Relaxed structures: InSb

Films of InSb with (100) faces were cut to different thicknesses. Each has the bulk's composition, and bare surfaces. The in-plane lattice was held at the bulk's, and all atoms relaxed.

The (100) surface of InSb (I-4m2), 8.7 Å film, relaxed in PBEsol (VASP):
6
Lattice="5.8157 0 0 0 3.1655 0 0 0 18.8157" pbc="T T F"
Sb 2.908 1.674 6.367
In 0 1.921 6.72
Sb 0 0.224 9.408
In 2.908 1.29 9.408
In 0 1.921 12.096
Sb 2.908 1.674 12.448

The (100) surface of InSb (I-4m2), 11.6 Å film, relaxed in PBEsol (VASP):
8
Lattice="5.8157 0 0 0 3.1655 0 0 0 21.7235" pbc="T T F"
Sb 2.908 1.713 6.19
In 0 1.887 6.879
In 2.908 0.988 9.125
Sb 0 0.16 9.56
Sb 2.908 1.743 12.164
In 0 2.571 12.598
In 2.908 0.305 14.844
Sb 0 0.13 15.533

The (100) surface of InSb (I-4m2), 14.5 Å film, relaxed in PBEsol (VASP):
10
Lattice="5.8157 0 0 0 3.1655 0 0 0 24.6314" pbc="T T F"
Sb 2.908 1.595 6.318
In 0 1.911 6.759
In 2.908 1.038 9.285
Sb 0 0.134 9.451
Sb 2.908 1.631 12.316
In 0 2.466 12.316
Sb 0 0.134 15.18
In 2.908 1.038 15.347
In 0 1.911 17.872
Sb 2.908 1.595 18.313

The (100) surface of InSb (I-4m2), 17.4 Å film, relaxed in PBEsol (VASP):
12
Lattice="5.8157 0 0 0 3.1655 0 0 0 27.5392" pbc="T T F"
Sb 2.908 1.526 6.365
In 0 1.93 6.783
In 2.908 0.986 9.274
Sb 0 0.098 9.492
Sb 2.908 1.636 12.26
In 0 2.529 12.387
In 2.908 0.947 15.153
Sb 0 0.053 15.279
Sb 2.908 1.68 18.047
In 0 2.569 18.265
In 2.908 0.348 20.757
Sb 0 3.109 21.174
